Relaxed structures: TbOCl

Films of TbOCl with (100) faces were cut to different thicknesses. Each has the bulk's composition, and bare surfaces. The in-plane lattice was held at the bulk's, and all atoms relaxed.

The (100) surface of TbOCl (P4/nmm), 3.9 Å film, spin-polarized, relaxed in PBEsol:
6
Lattice="3.8764 0 0 0 6.6065 0 0 0 14.9382" pbc="T T F"
Cl 0 2.763 6.002
O 1.938 6.02 6.672
Tb 0 5.236 7.368
Tb 1.938 1.37 7.57
O 0 0.586 8.266
Cl 1.938 3.844 8.937

The (100) surface of TbOCl (P4/nmm), 3.9 Å film, spin-polarized, relaxed in r2SCAN:
6
Lattice="3.9325 0 0 0 6.6609 0 0 0 14.9382" pbc="T T F"
Cl 0 2.788 5.991
O 1.966 6.069 6.675
Tb 0 5.289 7.363
Tb 1.966 1.372 7.575
O 0 0.592 8.263
Cl 1.966 3.873 8.947

The (100) surface of TbOCl (P4/nmm), 5.8 Å film, spin-polarized, relaxed in PBEsol:
9
Lattice="3.8764 0 0 0 6.6065 0 0 0 16.8764" pbc="T T F"
Cl 0 2.616 6.418
O 1.938 6.402 6.503
Tb 0 5.448 6.666
O 0 0.078 8.438
Tb 1.938 1.19 8.438
Cl 1.938 4.157 8.438
Tb 0 5.448 10.21
O 1.938 6.402 10.374
Cl 0 2.616 10.458
